ZrCd2 (Fddd)

ZrCd2 was derived from ZrSn2 (Fddd) by replacing Sn by Cd.

How was it computed?
We optimised the atoms and lattice with plane-wave r2SCAN in our DFT code, keeping the symmetry. For comparison we relaxed it with the hybrid HSE06 (our DFT code).

Computing times, on virtual CPUs of a shared AMD EPYC server
Method | k-points | One run
r2SCAN (our DFT code) | 8×8×8 | 81 s on 1 CPU
SCAN (VASP) | 8×8×8 | not given
OFR2 (VASP) | 8×8×8 | not given
HSE06 (our DFT code) | 7×7×7 | 61 s on 8 CPUs
One run is the wall time to compute the 6-atom cell from scratch, at fixed geometry with those k-points, plus any analysis of its bands, orbitals and charges, which differs between methods.

A machine-learned potential finds that this structure, once disturbed, distorts and gains at least 148 meV per atom. The plasma energy is the unscreened one, from the bands' slopes on the Fermi surface, which was sampled on a fine grid of its own, and not on the k-mesh. It is not the plasmon's energy, which is shifted by transitions between bands. Among metals that have been measured, Drude fits to optical data mostly come within 10% of such values for simple and noble metals. They are up to about 40% lower for transition metals and their compounds, and lower still for strongly correlated ones. The mean over directions is a root mean square. The product ρλ of resistivity and mean free path follows from the Fermi surface alone, which was sampled on a fine grid of its own, and not on the k-mesh. It assumes one mean free path λ for all electrons, and gives neither ρ nor λ by itself. The smaller it is, the less resistivity a thin film's or wire's surfaces add. As a guide to real films it is rough: among metals that have been measured, fits to resistivity against thickness match it for some, and are larger for most, at times tenfold. The mean over directions is a harmonic one. HSE06 tends to make a metal's bands too wide and its moments too large, so a GGA is often nearer to measurement.

Where are the atoms?
The crystal is orthorhombic (Fddd). Its primitive cell in JSON:
{"lattice_angstrom": [[0.0, 4.3604, 5.3095], [2.8253, 0.0, 5.3095], [2.8253, 4.3604, 0.0]], "species": ["Zr", "Zr", "Cd", "Cd", "Cd", "Cd"], "fractional": [[0.75, 0.75, 0.75], [0.5, 0.5, 0.5], [0.0881, 0.4119, 0.0881], [0.1619, 0.8381, 0.1619], [0.4119, 0.0881, 0.4119], [0.8381, 0.1619, 0.8381]]}

What is known of its stability?
At 0 K, PBEsol in our DFT code finds a vibration that is very soft or unstable. In r2SCAN it is unstable against its elements.

What does the calculation predict?
Property | Method and value
Formation energy (eV/atom) | r2SCAN gives 0.068, HSE06 gives 0.104
Volume per atom (Å³) | r2SCAN gives 21.80, HSE06 gives 22.01
Drude plasma energy (mean over directions), in eV | r2SCAN gives 3.41
Resistivity times mean free path, ρλ (mean over directions), in 10⁻¹⁶ Ω m² | r2SCAN gives 16.9

It has no band gap in r2SCAN, and the states at the Fermi level are mainly Zr d. It has none in HSE06 either.